Crystal record: In8NAs7 (R3)

This crystal was modelled from Ga8NAs7 (R3; itself made from GaAs by substitution) by replacing Ga by In.

How was it computed?
Structure relaxed by r2SCAN in the program VASP. Also run on that structure: the hybrid r2SCAN0 (VASP). Relaxed separately: PBEsol (VASP) and the machine-learned potential PET-OMat-S.

Computing times, on virtual CPUs of a shared Intel Xeon server
Method | k-points | One run
r2SCAN (VASP) | 4×4×4 | 2.9 min on 6 CPUs
PBEsol (VASP) | 4×4×4 | 1.9 min on 4 CPUs
MGGAC (VASP) | 4×4×4 | 6.2 min on 2 CPUs
r2SCAN0 (VASP) | 2×2×2 | 11 min on 12 CPUs
HSE06 (VASP) | 2×2×2 | 4.7 min on 12 CPUs
PET-OMat-S | n/a | under 1 s on 1 CPU
One run is the wall time to compute the 16-atom cell from scratch, at fixed geometry with those k-points, plus any analysis of its bands, orbitals and charges, which differs between methods.

r2SCAN0 is a global hybrid on r2SCAN. r2SCAN0 typically makes a semiconductor's gap 0.7 eV too wide. A review of the runs doubts the band gap from r2SCAN0 (VASP), as the run may have ended in a false, metastable or unconverged electronic or spin state. A review of the runs doubts the band gap from r2SCAN0 (VASP), as the k-mesh, or the interpolation on it, may be too coarse.

Where are the atoms?
data_In8NAs7
_symmetry_space_group_name_H-M 'R3'
_symmetry_Int_Tables_number 146
_cell_length_a 10.309
_cell_length_b 10.309
_cell_length_c 12.675
_cell_angle_alpha 90
_cell_angle_beta 90
_cell_angle_gamma 120
loop_
_atom_site_label
_atom_site_fract_x
_atom_site_fract_y
_atom_site_fract_z
N1 0 0 0.1595
In1 0 0 0.3341
In2 0.4464 0.0546 0.2102
In3 0 0 0.6543
In4 0.1953 0.2267 0.1202
As1 0.0691 0.6584 0.2921
As2 0 0 0.8621
As3 0.0953 0.3956 0.0408

What does the calculation predict?
Property | r2SCAN | r2SCAN0 | PBEsol | PET-OMat-S
Band gap (eV) | 0.00 | 0.60 | 0.00 | n/a
Formation energy (eV/atom) | −0.184 | n/a | −0.042 | −0.050
Volume per atom (Å³) | 24.30 | n/a | 23.81 | 25.13
Bulk modulus (GPa) | n/a | n/a | n/a | 50

It has no band gap in r2SCAN. The tight-binding model GFN1-xTB has no result, as it failed a test of convergence.

What is known of its stability?
At 0 K, PET-OMat-S finds no imaginary vibration at the zone centre.